Relaxed structures: Y4In2O

In Y4In2O, one O atom in 4 was replaced by C or P. All runs used one cell of 28 atoms, in which the atoms and the lattice relaxed.

Y4In2O (P21/m), relaxed in HSE06:
{"group": "P2_1/m", "cell": {"a": 6.351, "b": 6.868, "c": 9.064, "beta": 110.21}, "sites": [["In", "2e", 0.2236, 0.25, 0.4142], ["In", "2e", 0.3357, 0.75, 0.0257], ["O", "2e", 0.0892, 0.25, 0.7921], ["Y", "2e", 0.1792, 0.25, 0.049], ["Y", "2e", 0.2704, 0.75, 0.3497], ["Y", "4f", 0.2601, 0.0036, 0.7251]]}

C substituting for O in Y4In2O (P21/m), 1 in 4, relaxed in r2SCAN:
28
Lattice="-3.1649 0 8.5552 6.3573 6.8812 -0.0382 -6.3573 6.8812 0.0382" pbc="T T T"
In -2.066 8.602 0.245
In 4.296 8.602 0.199
Y -0.957 5.063 0.442
Y -0.957 12.14 0.442
C -5.133 8.602 1.744
O 1.226 8.602 1.753
Y 2.517 6.893 2.318
Y -3.841 3.429 2.356
Y -3.844 6.89 2.381
Y -3.844 10.313 2.381
Y -0.613 1.72 2.995
Y -0.58 8.602 3.031
In -0.116 5.204 3.557
In -0.116 11.999 3.557
In -3.125 1.72 4.994
In -3.022 8.602 5.055
Y -2.563 5.139 5.57
Y -2.563 12.064 5.57
Y 0.69 3.48 6.205
Y -5.668 6.842 6.243
Y 0.641 6.875 6.186
Y 0.641 10.328 6.186
O -4.391 5.133 6.8
O 1.966 5.189 6.761
Y -2.153 1.72 8.044
Y -2.176 8.602 8.123
In -7.457 5.134 8.336
In -1.099 5.188 8.298

C substituting for O in Y4In2O (P21/m), 1 in 4, relaxed in PBEsol:
28
Lattice="-3.1369 0 8.5012 6.2521 6.7642 -0.056 -6.2521 6.7642 0.056" pbc="T T T"
In 4.211 8.455 0.19
In -2.068 8.455 0.262
Y -0.931 4.962 0.438
Y -0.931 11.948 0.438
C -5.038 8.455 1.726
O 1.203 8.455 1.735
Y 2.484 6.762 2.313
Y -3.768 3.384 2.369
Y -3.767 6.756 2.402
Y -3.767 10.155 2.402
Y -0.604 1.691 2.98
Y -0.576 8.455 3.015
In -0.141 5.109 3.512
In -0.141 11.802 3.512
In -3.078 1.691 4.978
In -2.972 8.455 5.044
Y -2.54 5.044 5.535
Y -2.54 11.867 5.535
Y 0.651 3.406 6.137
Y 0.591 6.771 6.117
Y 0.591 10.14 6.117
Y -5.601 6.74 6.193
O 1.909 5.106 6.712
O -4.343 5.041 6.768
Y -2.152 1.691 7.969
Y -2.182 8.455 8.079
In -1.082 5.091 8.243
In -7.334 5.056 8.299

C substituting for O in Y4In2O (P21/m), 1 in 4, relaxed in HSE06:
28
Lattice="-3.1711 0 8.5738 6.3479 6.8961 -0.0463 -6.3479 6.8961 0.0463" pbc="T T T"
In -2.071 8.62 0.233
In 4.28 8.62 0.181
Y -0.962 5.083 0.429
Y -0.962 12.157 0.429
C -5.109 8.62 1.757
O 1.224 8.62 1.758
Y 2.518 6.916 2.315
Y -3.829 3.428 2.361
Y -3.836 6.911 2.393
Y -3.836 10.33 2.393
Y -0.601 1.724 2.974
Y -0.573 8.62 3.027
In -0.134 5.215 3.567
In -0.134 12.025 3.567
In -3.108 1.724 5
In -3.005 8.62 5.069
Y -2.574 5.154 5.601
Y -2.574 12.087 5.601
Y 0.667 3.494 6.214
Y 0.628 6.884 6.2
Y 0.628 10.356 6.2
Y -5.681 6.85 6.26
O -4.401 5.148 6.809
O 1.946 5.196 6.763
Y -2.165 1.724 8.079
Y -2.177 8.62 8.152
In -1.104 5.198 8.327
In -7.451 5.146 8.373

P substituting for O in Y4In2O (P21/m), 1 in 4, relaxed in r2SCAN:
28
Lattice="-3.3145 0 8.7039 6.341 6.8614 -0.1548 -6.341 6.8614 0.1548" pbc="T T T"
In 4.27 8.577 0.278
In -2.098 8.577 0.382
Y -0.806 4.738 0.542
Y -0.806 12.416 0.542
P 0.413 1.715 1.351
O 1.176 8.577 1.663
Y 2.363 6.811 2.237
Y -3.978 3.481 2.392
Y -3.87 6.886 2.435
Y -3.87 10.268 2.435
Y -0.568 8.577 3.069
In -0.124 5.105 3.648
In -0.124 12.049 3.648
Y -0.948 1.715 3.665
In 2.591 8.577 4.844
In -3.022 8.577 5.115
Y -2.611 4.901 5.659
Y -2.611 12.253 5.659
Y 0.439 6.843 6.255
Y 0.439 10.31 6.255
Y -5.451 6.815 6.515
Y -5.451 10.339 6.515
O 1.97 5.357 6.862
O -4.371 4.935 7.017
Y -2.013 1.715 7.59
Y -2.427 8.577 8.202
In -1.117 5.074 8.385
In -7.458 5.218 8.54

P substituting for O in Y4In2O (P21/m), 1 in 4, relaxed in PBEsol:
28
Lattice="-3.2918 0 8.6992 6.2038 6.7384 -0.1905 -6.2038 6.7384 0.1905" pbc="T T T"
In 4.144 8.423 0.213
In -2.101 8.423 0.39
Y -0.772 4.627 0.53
Y -0.772 12.219 0.53
P 0.405 1.685 1.338
O 1.149 8.423 1.656
Y 2.322 6.663 2.219
Y -3.882 3.445 2.41
Y -3.779 6.762 2.531
Y -3.779 10.084 2.531
Y -0.563 8.423 3.052
Y -0.928 1.685 3.647
In -0.175 4.999 3.617
In -0.175 11.847 3.617
In 2.478 8.423 4.788
In -2.896 8.423 5.162
Y -2.599 4.756 5.659
Y -2.599 12.09 5.659
Y 0.326 6.732 6.21
Y 0.326 10.114 6.21
Y -5.347 6.702 6.51
Y -5.347 10.144 6.51
O 1.881 5.286 6.838
O -4.323 4.822 7.029
Y -2.064 1.685 7.562
Y -2.414 8.423 8.215
In -1.099 4.915 8.386
In -7.303 5.192 8.576

P substituting for O in Y4In2O (P21/m), 1 in 4, relaxed in HSE06:
28
Lattice="-3.318 0 8.7167 6.3313 6.8755 -0.1613 -6.3313 6.8755 0.1613" pbc="T T T"
In 4.28 8.594 0.28
In -2.103 8.594 0.385
Y -0.806 4.762 0.53
Y -0.806 12.427 0.53
P 0.421 1.719 1.365
O 1.175 8.594 1.655
Y 2.365 6.834 2.225
Y -3.967 3.479 2.387
Y -3.859 6.899 2.435
Y -3.859 10.29 2.435
Y -0.557 8.594 3.07
Y -0.945 1.719 3.667
In -0.136 5.119 3.655
In -0.136 12.069 3.655
In 2.573 8.594 4.839
In -3.024 8.594 5.122
Y -2.618 4.91 5.683
Y -2.618 12.278 5.683
Y 0.441 6.852 6.265
Y 0.441 10.337 6.265
Y -5.464 6.829 6.536
Y -5.464 10.36 6.536
O 1.958 5.357 6.859
O -4.374 4.956 7.02
Y -2.035 1.719 7.614
Y -2.44 8.594 8.219
In -1.118 5.082 8.399
In -7.449 5.232 8.56
